Relaxed structures: In6WO12

A uniaxial stress strained In6WO12 along [0001]. Positive strain is tensile. The atoms and the rest of the lattice relaxed, so that the only stress is the imposed one.

In6WO12 (R-3), -1.2% uniaxial strain along [0001], relaxed in r2SCAN:
{"group": "R-3", "cell": {"a": 9.556, "c": 8.843}, "sites": [["In", "18f", 0.033, 0.2492, 0.6438], ["O", "18f", 0.0161, 0.176, 0.8808], ["O", "18f", 0.0189, 0.2187, 0.3937], ["W", "3a", 0, 0, 0]]}

In6WO12 (R-3), -1.2% uniaxial strain along [0001], relaxed in PBEsol:
{"group": "R-3", "cell": {"a": 9.56, "c": 8.841}, "sites": [["In", "18f", 0.0332, 0.2496, 0.6437], ["O", "18f", 0.0156, 0.1757, 0.8806], ["O", "18f", 0.019, 0.2188, 0.3939], ["W", "3a", 0, 0, 0]]}

In6WO12 (R-3), -2.4% uniaxial strain along [0001], relaxed in r2SCAN:
{"group": "R-3", "cell": {"a": 9.597, "c": 8.736}, "sites": [["In", "18f", 0.0329, 0.2492, 0.6433], ["O", "18f", 0.0154, 0.1754, 0.8805], ["O", "18f", 0.0185, 0.2187, 0.3928], ["W", "3a", 0, 0, 0]]}

In6WO12 (R-3), -2.4% uniaxial strain along [0001], relaxed in PBEsol:
{"group": "R-3", "cell": {"a": 9.601, "c": 8.734}, "sites": [["In", "18f", 0.0331, 0.2495, 0.6432], ["O", "18f", 0.0147, 0.175, 0.8802], ["O", "18f", 0.0186, 0.2187, 0.3928], ["W", "3a", 0, 0, 0]]}

In6WO12 (R-3), -3.6% uniaxial strain along [0001], relaxed in r2SCAN:
{"group": "R-3", "cell": {"a": 9.64, "c": 8.628}, "sites": [["In", "18f", 0.0329, 0.2493, 0.6428], ["O", "18f", 0.0147, 0.1747, 0.8802], ["O", "18f", 0.0181, 0.2187, 0.3917], ["W", "3a", 0, 0, 0]]}

In6WO12 (R-3), -3.6% uniaxial strain along [0001], relaxed in PBEsol:
{"group": "R-3", "cell": {"a": 9.645, "c": 8.626}, "sites": [["In", "18f", 0.033, 0.2496, 0.6427], ["O", "18f", 0.0138, 0.1743, 0.88], ["O", "18f", 0.0182, 0.2187, 0.3916], ["W", "3a", 0, 0, 0]]}

In6WO12 (R-3), -3.6% uniaxial strain along [0001], other dimensions held, relaxed in r2SCAN:
{"group": "R-3", "cell": {"a": 9.518, "c": 8.628}, "sites": [["In", "18f", 0.034, 0.2505, 0.6429], ["O", "18f", 0.0193, 0.1781, 0.8805], ["O", "18f", 0.0196, 0.2184, 0.3918], ["W", "3a", 0, 0, 0]]}

In6WO12 (R-3), -3.6% uniaxial strain along [0001], other dimensions held, relaxed in PBEsol:
{"group": "R-3", "cell": {"a": 9.519, "c": 8.626}, "sites": [["In", "18f", 0.0343, 0.2509, 0.6428], ["O", "18f", 0.019, 0.1781, 0.8802], ["O", "18f", 0.0198, 0.2185, 0.3918], ["W", "3a", 0, 0, 0]]}
